Relaxed structures: HfSn3O8

Hydrostatic pressure was applied to HfSn3O8. The atoms and the lattice relaxed at each pressure.

HfSn3O8 (I-42m), unstable to distortion according to a learned potential, relaxed in r2SCAN (VASP):
{"group": "I-42m", "cell": {"a": 5.042, "c": 10.712}, "sites": [["Hf", "2a", 0, 0, 0], ["O", "8i", 0.2228, 0.2228, 0.1597], ["O", "8i", 0.2421, 0.2421, 0.4099], ["Sn", "2b", 0, 0, 0.5], ["Sn", "4d", 0, 0.5, 0.25]]}

HfSn3O8 (I-42m), at 2.5 GPa, relaxed in r2SCAN (VASP):
{"group": "I-42m", "cell": {"a": 5.026, "c": 10.634}, "sites": [["Hf", "2a", 0, 0, 0], ["O", "8i", 0.2234, 0.2234, 0.1587], ["O", "8i", 0.2419, 0.2419, 0.4087], ["Sn", "2b", 0, 0, 0.5], ["Sn", "4d", 0, 0.5, 0.25]]}

HfSn3O8 (I-42m), at 2.5 GPa, relaxed in PBEsol (VASP):
{"group": "I-42m", "cell": {"a": 5.027, "c": 10.59}, "sites": [["Hf", "2a", 0, 0, 0], ["O", "8i", 0.2223, 0.2223, 0.1567], ["O", "8i", 0.2419, 0.2419, 0.4071], ["Sn", "2b", 0, 0, 0.5], ["Sn", "4d", 0, 0.5, 0.25]]}

HfSn3O8 (I-42m), at 5 GPa, relaxed in r2SCAN (VASP):
{"group": "I-42m", "cell": {"a": 5.011, "c": 10.563}, "sites": [["Hf", "2a", 0, 0, 0], ["O", "8i", 0.2239, 0.2239, 0.1578], ["O", "8i", 0.2418, 0.2418, 0.4077], ["Sn", "2b", 0, 0, 0.5], ["Sn", "4d", 0, 0.5, 0.25]]}

HfSn3O8 (I-42m), at 5 GPa, relaxed in PBEsol (VASP):
{"group": "I-42m", "cell": {"a": 5.011, "c": 10.522}, "sites": [["Hf", "2a", 0, 0, 0], ["O", "8i", 0.223, 0.223, 0.1558], ["O", "8i", 0.2418, 0.2418, 0.4061], ["Sn", "2b", 0, 0, 0.5], ["Sn", "4d", 0, 0.5, 0.25]]}

HfSn3O8 (I-42m), at 7.5 GPa, relaxed in r2SCAN (VASP):
{"group": "I-42m", "cell": {"a": 4.996, "c": 10.5}, "sites": [["Hf", "2a", 0, 0, 0], ["O", "8i", 0.2245, 0.2245, 0.1569], ["O", "8i", 0.2416, 0.2416, 0.4067], ["Sn", "2b", 0, 0, 0.5], ["Sn", "4d", 0, 0.5, 0.25]]}

HfSn3O8 (I-42m), at 7.5 GPa, relaxed in PBEsol (VASP):
{"group": "I-42m", "cell": {"a": 4.995, "c": 10.46}, "sites": [["Hf", "2a", 0, 0, 0], ["O", "8i", 0.2237, 0.2237, 0.155], ["O", "8i", 0.2417, 0.2417, 0.4052], ["Sn", "2b", 0, 0, 0.5], ["Sn", "4d", 0, 0.5, 0.25]]}

HfSn3O8 (I-42m), at 10 GPa, relaxed in r2SCAN (VASP):
{"group": "I-42m", "cell": {"a": 4.982, "c": 10.441}, "sites": [["Hf", "2a", 0, 0, 0], ["O", "8i", 0.2251, 0.2251, 0.1561], ["O", "8i", 0.2415, 0.2415, 0.4058], ["Sn", "2b", 0, 0, 0.5], ["Sn", "4d", 0, 0.5, 0.25]]}

HfSn3O8 (I-42m), at 10 GPa, relaxed in PBEsol (VASP):
{"group": "I-42m", "cell": {"a": 4.98, "c": 10.405}, "sites": [["Hf", "2a", 0, 0, 0], ["O", "8i", 0.2244, 0.2244, 0.1543], ["O", "8i", 0.2416, 0.2416, 0.4044], ["Sn", "2b", 0, 0, 0.5], ["Sn", "4d", 0, 0.5, 0.25]]}
